Ba4ZnCd (Cmmm)

Ba4ZnCd was derived from Ba2Zn (I4/mmm) by replacing 50% of the Zn by Cd in an ordered pattern.

Our DFT code relaxed the cell in r2SCAN, with our DFT code's soft PAW datasets, plane waves to 500 eV, Gaussian smearing of 0.1 eV. A copy was also relaxed with the hybrid HSE06 (our DFT code), PBEsol (our DFT code) and the machine-learned potential PET-OMat-S.

Computing times, on virtual CPUs of a shared AMD EPYC server
Method | k-points | One run
r2SCAN (our DFT code) | 7×7×7 | 89 s on 1 CPU
PBEsol (our DFT code) | 7×7×7 | 78 s on 1 CPU
r2SCAN+SOC (our DFT code) | 7×7×7 | 1.8 min on 2 CPUs
HSE06 (our DFT code) | 6×6×6 | 57 s on 8 CPUs
PET-OMat-S | n/a | under 1 s on 1 CPU
One run is the wall time to compute the 6-atom cell from scratch, at fixed geometry with those k-points, plus any analysis of its bands, orbitals and charges, which differs between methods.

HSE06 tends to make a metal's bands too wide and its moments too large, so a GGA is often nearer to measurement. The density of states is a broadened average over interpolated bands, and can be 20% or more from the value at the Fermi level itself.

The crystal is orthorhombic (Cmmm). Its primitive cell in fractional coordinates:
a, b, c = 8.254, 8.254, 5.974 Å; α, β, γ = 90°, 90°, 137.57°
Cd 0 0 0
Zn 0.5 0.5 0.5
Ba 0.6273 0.3727 0
Ba 0.1268 0.8732 0.5
Ba 0.8732 0.1268 0.5
Ba 0.3727 0.6273 0

Formation energy (eV/atom): r2SCAN gives −0.199, HSE06 gives −0.181, PBEsol gives −0.166, PET-OMat-S gives −0.183
Volume per atom (Å³): r2SCAN gives 45.77, HSE06 gives 46.57, PBEsol gives 42.06, PET-OMat-S gives 45.78
Bulk modulus (GPa): HSE06 gives 14, PBEsol gives 16, PET-OMat-S gives 14
Density of states at E_F (states/eV per atom): r2SCAN gives 1.03, HSE06 gives 0.88, PBEsol gives 1.07
Shear modulus (GPa): HSE06 gives 10, PBEsol gives 11, PET-OMat-S gives 9
Debye temperature from elasticity (K): HSE06 gives 137, PBEsol gives 141, PET-OMat-S gives 130

It has no band gap in r2SCAN. It has none in HSE06 either. Local-orbital vdW-DF-cx in the program SIESTA has no result, as it relaxes the parent to another structure.

At 0 K, r2SCAN finds no imaginary vibration at the zone centre, though local-orbital rev-vdW-DF2 in the program CP2K finds it unstable, with imaginary vibration at the zone centre (down to 88i cm⁻¹).